Relaxed structures: Tl2CO

Films of Tl2CO with (11-20) faces were cut to different thicknesses. Each has the bulk's composition, and bare surfaces. The in-plane lattice was held at the bulk's, and all atoms relaxed.

The (11-20) surface of Tl2CO (P3m1), 3.8 Å film, relaxed in PBE (VASP):
8
Lattice="6.0384 0 0 0 6.6406 0 0 0 14.9168" pbc="T T F"
C 0.626 3.578 6.068
Tl 2.808 3.599 6.588
O 3.963 5.288 7.392
Tl 0.15 1.923 7.463
O 3.963 1.968 7.525
Tl 0.15 5.243 7.454
Tl 2.808 0.279 8.329
C 0.626 0.258 8.849

The (11-20) surface of Tl2CO (P3m1), 5.8 Å film, relaxed in PBE (VASP):
12
Lattice="6.0384 0 0 0 6.6406 0 0 0 16.8336" pbc="T T F"
C 0.608 3.206 6.209
Tl 2.832 3.502 6.589
Tl 0.127 5.359 6.732
O 3.918 5.429 6.792
Tl 2.983 0.082 8.417
C 0.708 0.156 8.417
Tl 0.157 2.347 8.417
O 3.825 2.268 8.417
O 3.918 5.429 10.041
Tl 0.127 5.359 10.102
Tl 2.832 3.502 10.244
C 0.608 3.206 10.624

The (11-20) surface of Tl2CO (P3m1), 7.7 Å film, relaxed in PBE (VASP):
16
Lattice="6.0384 0 0 0 6.6406 0 0 0 18.7504" pbc="T T F"
C 0.596 3.274 6.118
Tl 2.81 3.482 6.592
Tl 0.169 5.333 6.908
O 3.952 5.343 7.029
Tl 0.133 2.284 8.211
O 3.811 2.243 8.339
C 0.676 0.117 8.537
Tl 2.948 0.059 8.475
C 0.676 3.437 10.213
Tl 2.948 3.379 10.275
O 3.811 5.563 10.411
Tl 0.133 5.605 10.54
O 3.952 2.022 11.721
Tl 0.169 2.013 11.842
Tl 2.81 0.161 12.159
C 0.596 6.595 12.633
